Relaxed structures: TiRhAs

In TiRhAs, every Ti atom was replaced by Zr or Hf. Each began in the structure of TiRhAs, and the atoms and the lattice relaxed within its symmetry.

TiRhAs (F-43m), relaxed in SCAN (VASP):
{"group": "F-43m", "cell": {"a": 5.822}, "sites": [["As", "4b", 0, 0, 0.5], ["Rh", "4c", 0.25, 0.25, 0.25], ["Ti", "4a", 0, 0, 0]]}

ZrRhAs (F-43m), relaxed in SCAN (VASP):
{"group": "F-43m", "cell": {"a": 6.048}, "sites": [["As", "4b", 0, 0, 0.5], ["Rh", "4c", 0.25, 0.25, 0.25], ["Zr", "4a", 0, 0, 0]]}

HfRhAs (F-43m), relaxed in SCAN (VASP):
{"group": "F-43m", "cell": {"a": 5.997}, "sites": [["As", "4b", 0, 0, 0.5], ["Hf", "4a", 0, 0, 0], ["Rh", "4c", 0.25, 0.25, 0.25]]}

HfRhAs (F-43m), held on the lattice of TiRhAs, relaxed in r2SCAN (our DFT code):
{"group": "F-43m", "cell": {"a": 5.856}, "sites": [["As", "4b", 0, 0, 0.5], ["Hf", "4a", 0, 0, 0], ["Rh", "4c", 0.25, 0.25, 0.25]]}

HfRhAs (F-43m), held on the lattice of TiRhAs, relaxed in PBEsol (our DFT code):
{"group": "F-43m", "cell": {"a": 5.823}, "sites": [["As", "4b", 0, 0, 0.5], ["Hf", "4a", 0, 0, 0], ["Rh", "4c", 0.25, 0.25, 0.25]]}

HfRhAs (F-43m), held on the lattice of TiRhAs, relaxed in SCAN (VASP):
{"group": "F-43m", "cell": {"a": 5.822}, "sites": [["As", "4b", 0, 0, 0.5], ["Hf", "4a", 0, 0, 0], ["Rh", "4c", 0.25, 0.25, 0.25]]}
